Tl2SnBr6 (Fm-3m)

This crystal was built from Tl2SnCl6 (Fm-3m) by replacing Cl by Br.

How was it computed?
VASP relaxed the cell in r2SCAN, with PBE PAW potentials (Br, Sn_d, Tl_d), a 520 eV cutoff, Gaussian smearing of 0.02 eV. That geometry also served for the hybrid HSE06 (VASP). A copy was also relaxed with PBEsol (VASP).

Computing times, on virtual CPUs of a shared Intel Xeon server
Method | k-points | One run
r2SCAN (VASP) | 5×5×5 | not given
r2SCAN (GPAW) | 5×5×5 | 9.2 min on 8 CPUs
PBEsol (VASP) | 5×5×5 | not given
HSE06 (VASP) | 3×3×3 | not given
One run is the wall time to compute the 9-atom cell from scratch, at fixed geometry with those k-points, plus any analysis of its bands, orbitals and charges, which differs between methods.

A machine-learned potential finds that this structure, once disturbed, distorts and gains at least 20 meV per atom. Spin-orbit coupling is left out of the properties listed below, though the crystal holds Tl. The formation energy's elemental references include the Br2 molecule.

Where are the atoms?
data_Tl2SnBr6
_symmetry_space_group_name_H-M 'Fm-3m'
_symmetry_Int_Tables_number 225
_cell_length_a 10.55
_cell_length_b 10.55
_cell_length_c 10.55
_cell_angle_alpha 90
_cell_angle_beta 90
_cell_angle_gamma 90
loop_
_atom_site_label
_atom_site_fract_x
_atom_site_fract_y
_atom_site_fract_z
Br1 0 0 0.2478
Sn1 0 0 0
Tl1 0.25 0.25 0.25

What does the calculation predict?
Band gap (eV): r2SCAN gives 1.53, HSE06 gives 2.14, PBEsol gives 0.87
Formation energy (eV/atom): r2SCAN gives −1.024, PBEsol gives −0.883
Volume per atom (Å³): r2SCAN gives 32.62, PBEsol gives 30.83
Harmonic-mean electron mass (m_e): r2SCAN gives 0.316, PBEsol gives 0.238

In r2SCAN the gap is direct; the valence edge is mainly Br p; the conduction edge is mainly Sn s and Br p. The machine-learned potential SevenNet-l3i5 disagrees on the volume per atom, giving 34.91 Å³.

What is known of its stability?
At 0 K, PBEsol finds it unstable, with imaginary vibration at the zone centre (down to 34i cm⁻¹).